Relaxed structures: TiCuAl5

In TiCuAl5, one Ti atom in 4 was replaced by V, Mn or Zr. All runs used one cell of 28 atoms, in which the atoms and the lattice relaxed.

TiCuAl5 (R3m), relaxed in PBEsol:
{"group": "R3m", "cell": {"a": 2.811, "c": 47.41}, "sites": [["Al", "3a", 0, 0, 0.0041], ["Al", "3a", 0, 0, 0.1402], ["Al", "3a", 0, 0, 0.2883], ["Al", "3a", 0, 0, 0.5725], ["Al", "3a", 0, 0, 0.8565], ["Cu", "3a", 0, 0, 0.7128], ["Ti", "3a", 0, 0, 0.4255]]}

TiCuAl5 (R3m), relaxed in HSE06:
{"group": "R3m", "cell": {"a": 2.832, "c": 47.555}, "sites": [["Al", "3a", 0, 0, 0.0034], ["Al", "3a", 0, 0, 0.1406], ["Al", "3a", 0, 0, 0.2877], ["Al", "3a", 0, 0, 0.5724], ["Al", "3a", 0, 0, 0.8568], ["Cu", "3a", 0, 0, 0.7128], ["Ti", "3a", 0, 0, 0.4265]]}

TiCuAl5 (R3m), relaxed in HSEsol:
{"group": "R3m", "cell": {"a": 2.811, "c": 47.32}, "sites": [["Al", "3a", 0, 0, 0.1434], ["Al", "3a", 0, 0, 0.4276], ["Al", "3a", 0, 0, 0.7121], ["Al", "3a", 0, 0, 0.8598], ["Al", "3a", 0, 0, 0.9962], ["Cu", "3a", 0, 0, 0.2871], ["Ti", "3a", 0, 0, 0.5739]]}

V substituting for Ti in TiCuAl5 (R3m), 1 in 4, relaxed in PBEsol:
{"group": "R3m", "cell": {"a": 5.596, "c": 47.376}, "sites": [["Al", "3a", 0, 0, 0.1438], ["Al", "3a", 0, 0, 0.4275], ["Al", "3a", 0, 0, 0.7116], ["Al", "3a", 0, 0, 0.8598], ["Al", "3a", 0, 0, 0.9946], ["Al", "9b", 0.0004, 0.5002, 0.4276], ["Al", "9b", 0.0008, 0.5004, 0.1439], ["Al", "9b", 0.001, 0.5005, 0.7115], ["Al", "9b", 0.1669, 0.3338, 0.3291], ["Al", "9b", 0.1682, 0.3364, 0.1941], ["Cu", "3a", 0, 0, 0.2873], ["Cu", "9b", 0.0107, 0.5053, 0.2864], ["Ti", "9b", 0.0018, 0.5009, 0.5747], ["V", "3a", 0, 0, 0.5737]]}

V substituting for Ti in TiCuAl5 (R3m), 1 in 4, relaxed in HSE06:
{"group": "R3m", "cell": {"a": 5.638, "c": 47.48}, "sites": [["Al", "3a", 0, 0, 0.2121], ["Al", "3a", 0, 0, 0.3593], ["Al", "3a", 0, 0, 0.4956], ["Al", "3a", 0, 0, 0.6433], ["Al", "3a", 0, 0, 0.9278], ["Al", "9b", 0.0007, 0.5003, 0.2122], ["Al", "9b", 0.001, 0.5005, 0.9278], ["Al", "9b", 0.0014, 0.5007, 0.6436], ["Al", "9b", 0.1668, 0.3336, 0.8298], ["Al", "9b", 0.1683, 0.3365, 0.6937], ["Cu", "3a", 0, 0, 0.7873], ["Cu", "9b", 0.0084, 0.5042, 0.7865], ["Ti", "9b", 0.0026, 0.5013, 0.0737], ["V", "3a", 0, 0, 0.0727]]}

V substituting for Ti in TiCuAl5 (R3m), 1 in 4, relaxed in HSEsol:
{"group": "R3m", "cell": {"a": 5.593, "c": 47.287}, "sites": [["Al", "3a", 0, 0, 0.005], ["Al", "3a", 0, 0, 0.1405], ["Al", "3a", 0, 0, 0.2882], ["Al", "3a", 0, 0, 0.5723], ["Al", "3a", 0, 0, 0.8565], ["Al", "9b", 0.0003, 0.5001, 0.0039], ["Al", "9b", 0.0034, 0.5017, 0.1392], ["Al", "9b", 0.167, 0.334, 0.6214], ["Al", "9b", 0.1671, 0.3343, 0.9056], ["Al", "9b", 0.1673, 0.3347, 0.1895], ["Cu", "3a", 0, 0, 0.7128], ["Cu", "9b", 0.1713, 0.3426, 0.0469], ["Ti", "9b", 0.1684, 0.3369, 0.7593], ["V", "3a", 0, 0, 0.4269]]}

Mn substituting for Ti in TiCuAl5 (R3m), 1 in 4, spin-polarized, relaxed in PBEsol:
{"group": "R3m", "cell": {"a": 5.603, "c": 47.021}, "sites": [["Al", "3a", 0, 0, 0.2115], ["Al", "3a", 0, 0, 0.3601], ["Al", "3a", 0, 0, 0.4936], ["Al", "3a", 0, 0, 0.644], ["Al", "3a", 0, 0, 0.9275], ["Al", "9b", 0.0007, 0.5003, 0.9278], ["Al", "9b", 0.0017, 0.5008, 0.644], ["Al", "9b", 0.0022, 0.5011, 0.2115], ["Al", "9b", 0.167, 0.334, 0.8292], ["Al", "9b", 0.168, 0.336, 0.6944], ["Cu", "3a", 0, 0, 0.7877], ["Cu", "9b", 0.0177, 0.5088, 0.7858], ["Mn", "3a", 0, 0, 0.0724], ["Ti", "9b", 0.1677, 0.3354, 0.4084]]}

Mn substituting for Ti in TiCuAl5 (R3m), 1 in 4, spin-polarized, relaxed in HSE06 (doubtful):
{"group": "R3m", "cell": {"a": 5.7, "c": 47.116}, "sites": [["Al", "3a", 0, 0, 0.1429], ["Al", "3a", 0, 0, 0.4275], ["Al", "3a", 0, 0, 0.712], ["Al", "3a", 0, 0, 0.8594], ["Al", "3a", 0, 0, 0.9962], ["Al", "9b", 0.0005, 0.5003, 0.1433], ["Al", "9b", 0.0005, 0.5003, 0.7122], ["Al", "9b", 0.0011, 0.5006, 0.4276], ["Al", "9b", 0.0022, 0.5011, 0.8592], ["Al", "9b", 0.1667, 0.3335, 0.33], ["Cu", "3a", 0, 0, 0.2879], ["Cu", "9b", 0.0016, 0.5008, 0.2872], ["Mn", "3a", 0, 0, 0.5737], ["Ti", "9b", 0.1686, 0.3371, 0.9074]]}

Mn substituting for Ti in TiCuAl5 (R3m), 1 in 4, spin-polarized, relaxed in HSEsol (doubtful):
{"group": "R3m", "cell": {"a": 5.657, "c": 46.834}, "sites": [["Al", "3a", 0, 0, 0.1431], ["Al", "3a", 0, 0, 0.4275], ["Al", "3a", 0, 0, 0.7119], ["Al", "3a", 0, 0, 0.8598], ["Al", "3a", 0, 0, 0.9957], ["Al", "9b", 0.0007, 0.5003, 0.1434], ["Al", "9b", 0.0007, 0.5004, 0.712], ["Al", "9b", 0.001, 0.5005, 0.4275], ["Al", "9b", 0.002, 0.501, 0.8596], ["Al", "9b", 0.1668, 0.3335, 0.3296], ["Cu", "3a", 0, 0, 0.2878], ["Cu", "9b", 0.0035, 0.5017, 0.287], ["Mn", "3a", 0, 0, 0.5739], ["Ti", "9b", 0.1687, 0.3374, 0.9077]]}

Zr substituting for Ti in TiCuAl5 (R3m), 1 in 4, relaxed in PBEsol:
{"group": "R3m", "cell": {"a": 5.66, "c": 47.478}, "sites": [["Al", "3a", 0, 0, 0.0724], ["Al", "3a", 0, 0, 0.3572], ["Al", "3a", 0, 0, 0.5021], ["Al", "3a", 0, 0, 0.6408], ["Al", "3a", 0, 0, 0.7882], ["Al", "9b", 0.0002, 0.5001, 0.357], ["Al", "9b", 0.0003, 0.5001, 0.0727], ["Al", "9b", 0.002, 0.501, 0.788], ["Al", "9b", 0.1672, 0.3344, 0.8375], ["Al", "9b", 0.1677, 0.3353, 0.9747], ["Cu", "3a", 0, 0, 0.2134], ["Cu", "9b", 0.0201, 0.51, 0.2114], ["Ti", "9b", 0.1692, 0.3383, 0.2593], ["Zr", "3a", 0, 0, 0.9242]]}

Zr substituting for Ti in TiCuAl5 (R3m), 1 in 4, relaxed in HSE06:
{"group": "R3m", "cell": {"a": 5.712, "c": 47.577}, "sites": [["Al", "3a", 0, 0, 0.0724], ["Al", "3a", 0, 0, 0.3575], ["Al", "3a", 0, 0, 0.5013], ["Al", "3a", 0, 0, 0.6418], ["Al", "3a", 0, 0, 0.7875], ["Al", "9b", 0.0006, 0.5003, 0.0726], ["Al", "9b", 0.0022, 0.5011, 0.7874], ["Al", "9b", 0.167, 0.334, 0.6906], ["Al", "9b", 0.1672, 0.3344, 0.9749], ["Al", "9b", 0.1674, 0.3348, 0.8367], ["Cu", "3a", 0, 0, 0.2136], ["Cu", "9b", 0.0198, 0.5099, 0.2111], ["Ti", "9b", 0.1725, 0.3451, 0.2604], ["Zr", "3a", 0, 0, 0.9247]]}

Zr substituting for Ti in TiCuAl5 (R3m), 1 in 4, relaxed in HSEsol:
{"group": "R3m", "cell": {"a": 5.67, "c": 47.33}, "sites": [["Al", "3a", 0, 0, 0.0725], ["Al", "3a", 0, 0, 0.3573], ["Al", "3a", 0, 0, 0.5016], ["Al", "3a", 0, 0, 0.6414], ["Al", "3a", 0, 0, 0.7878], ["Al", "9b", 0.0005, 0.5003, 0.0726], ["Al", "9b", 0.0023, 0.5012, 0.7876], ["Al", "9b", 0.1669, 0.3338, 0.6905], ["Al", "9b", 0.1672, 0.3344, 0.9746], ["Al", "9b", 0.1674, 0.3348, 0.8372], ["Cu", "3a", 0, 0, 0.2136], ["Cu", "9b", 0.0215, 0.5107, 0.2112], ["Ti", "9b", 0.1725, 0.3449, 0.2601], ["Zr", "3a", 0, 0, 0.9243]]}
